Relaxed structures: BaLaSn2O6

Hydrostatic pressure was applied to BaLaSn2O6. The atoms and the lattice relaxed at each pressure.

BaLaSn2O6 (R32), at 3 GPa, relaxed in PBE (VASP):
{"group": "R32", "cell": {"a": 5.964, "c": 14.414}, "sites": [["Ba", "3a", 0, 0, 0], ["La", "3b", 0, 0, 0.5], ["O", "9d", 0, 0.4452, 0], ["O", "9e", 0, 0.5988, 0.5], ["Sn", "6c", 0, 0, 0.2499]]}

BaLaSn2O6 (R32), at 6 GPa, relaxed in PBE (VASP):
{"group": "R32", "cell": {"a": 5.93, "c": 14.281}, "sites": [["Ba", "3a", 0, 0, 0], ["La", "3b", 0, 0, 0.5], ["O", "9d", 0, 0.4451, 0], ["O", "9e", 0, 0.598, 0.5], ["Sn", "6c", 0, 0, 0.2497]]}

BaLaSn2O6 (R32), at 12 GPa, relaxed in PBE (VASP):
{"group": "R32", "cell": {"a": 5.871, "c": 14.049}, "sites": [["Ba", "3a", 0, 0, 0], ["La", "3b", 0, 0, 0.5], ["O", "9d", 0, 0.445, 0], ["O", "9e", 0, 0.5969, 0.5], ["Sn", "6c", 0, 0, 0.2493]]}
